Relaxed structures: In3GaN2As2

Biaxial strain was applied to In3GaN2As2 in the (010) plane. Positive strain is tensile. Indices refer to the conventional cell of the ordered crystal (Cm). The atoms and the rest of the lattice relaxed, so that the only stress is the imposed one.

In3GaN2As2 (Cm), relaxed in GAM (VASP):
{"group": "Cm", "cell": {"a": 12.739, "b": 3.939, "c": 6.93, "beta": 99.12}, "sites": [["As", "2a", 0.251, 0.5, 0.2608], ["As", "2a", 0.4882, 0.5, 0.9738], ["Ga", "2a", 0.4192, 0, 0.7693], ["In", "2a", 0.1797, 0.5, 0.598], ["In", "2a", 0.1985, 0, 0.0186], ["In", "2a", 0.4575, 0.5, 0.3617], ["N", "2a", 0.0006, 0.5, 0.5342], ["N", "2a", 0.2554, 0, 0.7336]]}

In3GaN2As2 (Cm), relaxed in HSE06 (our DFT code):
{"group": "Cm", "cell": {"a": 12.368, "b": 3.841, "c": 6.742, "beta": 99.06}, "sites": [["As", "2a", 0.2511, 0.5, 0.2644], ["As", "2a", 0.4873, 0.5, 0.9724], ["Ga", "2a", 0.4173, 0, 0.7648], ["In", "2a", 0.1793, 0.5, 0.6032], ["In", "2a", 0.1999, 0, 0.0197], ["In", "2a", 0.4603, 0.5, 0.3613], ["N", "2a", 0.0003, 0.5, 0.5331], ["N", "2a", 0.2545, 0, 0.7313]]}

In3GaN2As2 (Cm), -1% biaxial strain in the (010) plane, relaxed in r2SCAN (our DFT code):
{"group": "Cm", "cell": {"a": 12.258, "b": 3.877, "c": 6.676, "beta": 99.14}, "sites": [["As", "2a", 0.2507, 0.5, 0.2641], ["As", "2a", 0.4862, 0.5, 0.9697], ["Ga", "2a", 0.4175, 0, 0.7651], ["In", "2a", 0.1799, 0.5, 0.6056], ["In", "2a", 0.2, 0, 0.0216], ["In", "2a", 0.4614, 0.5, 0.3615], ["N", "2a", 0.2545, 0, 0.7301], ["N", "2a", 0.4999, 0, 0.5323]]}

In3GaN2As2 (Cm), -1% biaxial strain in the (010) plane, relaxed in PBEsol (our DFT code):
{"group": "Cm", "cell": {"a": 12.223, "b": 3.859, "c": 6.669, "beta": 99.02}, "sites": [["As", "2a", 0.2509, 0.5, 0.264], ["As", "2a", 0.4859, 0.5, 0.9711], ["Ga", "2a", 0.4174, 0, 0.765], ["In", "2a", 0.1797, 0.5, 0.6057], ["In", "2a", 0.2, 0, 0.0205], ["In", "2a", 0.4619, 0.5, 0.3622], ["N", "2a", 0.2544, 0, 0.7291], ["N", "2a", 0.5, 0, 0.5324]]}

In3GaN2As2 (Cm), -1% biaxial strain in the (010) plane, relaxed in GAM (VASP):
{"group": "Cm", "cell": {"a": 12.614, "b": 3.963, "c": 6.862, "beta": 99.11}, "sites": [["As", "2a", 0.2507, 0.5, 0.2604], ["As", "2a", 0.4876, 0.5, 0.9727], ["Ga", "2a", 0.4189, 0, 0.7693], ["In", "2a", 0.1801, 0.5, 0.5993], ["In", "2a", 0.1989, 0, 0.0204], ["In", "2a", 0.4583, 0.5, 0.3616], ["N", "2a", 0.0005, 0.5, 0.5333], ["N", "2a", 0.255, 0, 0.7329]]}

In3GaN2As2 (Cm), -1% biaxial strain in the (010) plane, relaxed in HSE06 (our DFT code):
{"group": "Cm", "cell": {"a": 12.244, "b": 3.867, "c": 6.675, "beta": 99.06}, "sites": [["As", "2a", 0.2509, 0.5, 0.2641], ["As", "2a", 0.4865, 0.5, 0.9709], ["Ga", "2a", 0.4172, 0, 0.7644], ["In", "2a", 0.1797, 0.5, 0.6053], ["In", "2a", 0.2003, 0, 0.0215], ["In", "2a", 0.4614, 0.5, 0.3618], ["N", "2a", 0.0002, 0.5, 0.5317], ["N", "2a", 0.2539, 0, 0.7302]]}

In3GaN2As2 (Cm), -0.5% biaxial strain in the (010) plane, relaxed in r2SCAN (our DFT code):
{"group": "Cm", "cell": {"a": 12.32, "b": 3.863, "c": 6.709, "beta": 99.14}, "sites": [["As", "2a", 0.2508, 0.5, 0.2642], ["As", "2a", 0.4866, 0.5, 0.9705], ["Ga", "2a", 0.4175, 0, 0.7653], ["In", "2a", 0.1797, 0.5, 0.6045], ["In", "2a", 0.1998, 0, 0.0207], ["In", "2a", 0.4608, 0.5, 0.3612], ["N", "2a", 0.2548, 0, 0.7306], ["N", "2a", 0.5, 0, 0.5329]]}

In3GaN2As2 (Cm), -0.5% biaxial strain in the (010) plane, relaxed in PBEsol (our DFT code):
{"group": "Cm", "cell": {"a": 12.285, "b": 3.844, "c": 6.703, "beta": 99.02}, "sites": [["As", "2a", 0.2511, 0.5, 0.2642], ["As", "2a", 0.4864, 0.5, 0.9721], ["Ga", "2a", 0.4174, 0, 0.7651], ["In", "2a", 0.1794, 0.5, 0.6046], ["In", "2a", 0.1997, 0, 0.0194], ["In", "2a", 0.4614, 0.5, 0.362], ["N", "2a", 0, 0.5, 0.5332], ["N", "2a", 0.2547, 0, 0.7296]]}

In3GaN2As2 (Cm), -0.5% biaxial strain in the (010) plane, relaxed in GAM (VASP):
{"group": "Cm", "cell": {"a": 12.678, "b": 3.95, "c": 6.896, "beta": 99.11}, "sites": [["As", "2a", 0.2509, 0.5, 0.2607], ["As", "2a", 0.488, 0.5, 0.9734], ["Ga", "2a", 0.4191, 0, 0.7693], ["In", "2a", 0.1798, 0.5, 0.5986], ["In", "2a", 0.1987, 0, 0.0193], ["In", "2a", 0.4579, 0.5, 0.3616], ["N", "2a", 0.0005, 0.5, 0.5338], ["N", "2a", 0.2552, 0, 0.7332]]}

In3GaN2As2 (Cm), -0.5% biaxial strain in the (010) plane, relaxed in HSE06 (our DFT code):
{"group": "Cm", "cell": {"a": 12.306, "b": 3.854, "c": 6.709, "beta": 99.06}, "sites": [["As", "2a", 0.251, 0.5, 0.2642], ["As", "2a", 0.4869, 0.5, 0.9717], ["Ga", "2a", 0.4173, 0, 0.7646], ["In", "2a", 0.1795, 0.5, 0.6042], ["In", "2a", 0.2001, 0, 0.0206], ["In", "2a", 0.4608, 0.5, 0.3615], ["N", "2a", 0.0003, 0.5, 0.5324], ["N", "2a", 0.2542, 0, 0.7308]]}

In3GaN2As2 (Cm), +0.5% biaxial strain in the (010) plane, relaxed in r2SCAN (our DFT code):
{"group": "Cm", "cell": {"a": 12.444, "b": 3.838, "c": 6.777, "beta": 99.14}, "sites": [["As", "2a", 0.251, 0.5, 0.2644], ["As", "2a", 0.4873, 0.5, 0.9718], ["Ga", "2a", 0.4176, 0, 0.7656], ["In", "2a", 0.1793, 0.5, 0.6025], ["In", "2a", 0.1995, 0, 0.0191], ["In", "2a", 0.4598, 0.5, 0.3608], ["N", "2a", 0.0001, 0.5, 0.5342], ["N", "2a", 0.2553, 0, 0.7317]]}

In3GaN2As2 (Cm), +0.5% biaxial strain in the (010) plane, relaxed in PBEsol (our DFT code):
{"group": "Cm", "cell": {"a": 12.408, "b": 3.817, "c": 6.77, "beta": 99.02}, "sites": [["As", "2a", 0.2513, 0.5, 0.2644], ["As", "2a", 0.4872, 0.5, 0.9734], ["Ga", "2a", 0.4174, 0, 0.7653], ["In", "2a", 0.179, 0.5, 0.6025], ["In", "2a", 0.1994, 0, 0.0176], ["In", "2a", 0.4603, 0.5, 0.3615], ["N", "2a", 0.0002, 0.5, 0.5345], ["N", "2a", 0.2553, 0, 0.7307]]}

In3GaN2As2 (Cm), +0.5% biaxial strain in the (010) plane, relaxed in GAM (VASP):
{"group": "Cm", "cell": {"a": 12.805, "b": 3.928, "c": 6.965, "beta": 99.11}, "sites": [["As", "2a", 0.2511, 0.5, 0.261], ["As", "2a", 0.4885, 0.5, 0.974], ["Ga", "2a", 0.4192, 0, 0.7694], ["In", "2a", 0.1796, 0.5, 0.5975], ["In", "2a", 0.1984, 0, 0.018], ["In", "2a", 0.4571, 0.5, 0.3616], ["N", "2a", 0.0006, 0.5, 0.5344], ["N", "2a", 0.2555, 0, 0.734]]}

In3GaN2As2 (Cm), +0.5% biaxial strain in the (010) plane, relaxed in HSE06 (our DFT code):
{"group": "Cm", "cell": {"a": 12.429, "b": 3.827, "c": 6.776, "beta": 99.06}, "sites": [["As", "2a", 0.2513, 0.5, 0.2645], ["As", "2a", 0.4876, 0.5, 0.9731], ["Ga", "2a", 0.4173, 0, 0.7649], ["In", "2a", 0.1791, 0.5, 0.6022], ["In", "2a", 0.1997, 0, 0.0187], ["In", "2a", 0.4598, 0.5, 0.3612], ["N", "2a", 0.0004, 0.5, 0.5337], ["N", "2a", 0.2547, 0, 0.7317]]}

In3GaN2As2 (Cm), +1% biaxial strain in the (010) plane, relaxed in r2SCAN (our DFT code):
{"group": "Cm", "cell": {"a": 12.506, "b": 3.823, "c": 6.811, "beta": 99.14}, "sites": [["As", "2a", 0.2513, 0.5, 0.2646], ["As", "2a", 0.4877, 0.5, 0.9726], ["Ga", "2a", 0.4176, 0, 0.7656], ["In", "2a", 0.1791, 0.5, 0.6016], ["In", "2a", 0.1992, 0, 0.0179], ["In", "2a", 0.4594, 0.5, 0.3608], ["N", "2a", 0.0002, 0.5, 0.5349], ["N", "2a", 0.2556, 0, 0.732]]}

In3GaN2As2 (Cm), +1% biaxial strain in the (010) plane, relaxed in PBEsol (our DFT code):
{"group": "Cm", "cell": {"a": 12.47, "b": 3.804, "c": 6.804, "beta": 99.02}, "sites": [["As", "2a", 0.2514, 0.5, 0.2645], ["As", "2a", 0.4876, 0.5, 0.974], ["Ga", "2a", 0.4175, 0, 0.7654], ["In", "2a", 0.1789, 0.5, 0.6016], ["In", "2a", 0.1992, 0, 0.0169], ["In", "2a", 0.4597, 0.5, 0.3613], ["N", "2a", 0.0003, 0.5, 0.5351], ["N", "2a", 0.2555, 0, 0.7312]]}

In3GaN2As2 (Cm), +1% biaxial strain in the (010) plane, relaxed in GAM (VASP):
{"group": "Cm", "cell": {"a": 12.869, "b": 3.919, "c": 7.0, "beta": 99.11}, "sites": [["As", "2a", 0.2513, 0.5, 0.2612], ["As", "2a", 0.4888, 0.5, 0.9742], ["Ga", "2a", 0.4192, 0, 0.7694], ["In", "2a", 0.1795, 0.5, 0.597], ["In", "2a", 0.1983, 0, 0.0175], ["In", "2a", 0.4567, 0.5, 0.3616], ["N", "2a", 0.0006, 0.5, 0.5347], ["N", "2a", 0.2555, 0, 0.7345]]}

In3GaN2As2 (Cm), +1% biaxial strain in the (010) plane, relaxed in HSE06 (our DFT code):
{"group": "Cm", "cell": {"a": 12.491, "b": 3.814, "c": 6.81, "beta": 99.06}, "sites": [["As", "2a", 0.2514, 0.5, 0.2645], ["As", "2a", 0.488, 0.5, 0.974], ["Ga", "2a", 0.4174, 0, 0.765], ["In", "2a", 0.179, 0.5, 0.6013], ["In", "2a", 0.1995, 0, 0.0177], ["In", "2a", 0.4594, 0.5, 0.3612], ["N", "2a", 0.0005, 0.5, 0.5344], ["N", "2a", 0.255, 0, 0.732]]}

In3GaN2As2 (Cm), +1% biaxial strain in the (010) plane, other dimensions held, relaxed in r2SCAN (our DFT code):
{"group": "Cm", "cell": {"a": 12.506, "b": 3.85, "c": 6.811, "beta": 99.14}, "sites": [["As", "2a", 0.2511, 0.5, 0.264], ["As", "2a", 0.4875, 0.5, 0.9719], ["Ga", "2a", 0.4177, 0, 0.7658], ["In", "2a", 0.1794, 0.5, 0.602], ["In", "2a", 0.1994, 0, 0.0186], ["In", "2a", 0.4594, 0.5, 0.3612], ["N", "2a", 0.0002, 0.5, 0.5346], ["N", "2a", 0.2555, 0, 0.7321]]}

In3GaN2As2 (Cm), +1% biaxial strain in the (010) plane, other dimensions held, relaxed in PBEsol (our DFT code):
{"group": "Cm", "cell": {"a": 12.47, "b": 3.83, "c": 6.804, "beta": 99.02}, "sites": [["As", "2a", 0.2513, 0.5, 0.2639], ["As", "2a", 0.4873, 0.5, 0.9735], ["Ga", "2a", 0.4175, 0, 0.7655], ["In", "2a", 0.1791, 0.5, 0.602], ["In", "2a", 0.1993, 0, 0.0173], ["In", "2a", 0.4599, 0.5, 0.3619], ["N", "2a", 0.0003, 0.5, 0.5349], ["N", "2a", 0.2554, 0, 0.7311]]}

In3GaN2As2 (Cm), +1% biaxial strain in the (010) plane, other dimensions held, relaxed in GAM (VASP):
{"group": "Cm", "cell": {"a": 12.869, "b": 3.939, "c": 7.0, "beta": 99.11}, "sites": [["As", "2a", 0.2512, 0.5, 0.2608], ["As", "2a", 0.4887, 0.5, 0.9739], ["Ga", "2a", 0.4192, 0, 0.7694], ["In", "2a", 0.1796, 0.5, 0.5971], ["In", "2a", 0.1984, 0, 0.0177], ["In", "2a", 0.4568, 0.5, 0.3619], ["N", "2a", 0.0006, 0.5, 0.5347], ["N", "2a", 0.2555, 0, 0.7345]]}

In3GaN2As2 (Cm), +1% biaxial strain in the (010) plane, other dimensions held, relaxed in HSE06 (our DFT code):
{"group": "Cm", "cell": {"a": 12.491, "b": 3.84, "c": 6.81, "beta": 99.06}, "sites": [["As", "2a", 0.2513, 0.5, 0.264], ["As", "2a", 0.4878, 0.5, 0.9732], ["Ga", "2a", 0.4174, 0, 0.7651], ["In", "2a", 0.1791, 0.5, 0.6016], ["In", "2a", 0.1996, 0, 0.0183], ["In", "2a", 0.4594, 0.5, 0.3616], ["N", "2a", 0.0005, 0.5, 0.5341], ["N", "2a", 0.2548, 0, 0.732]]}
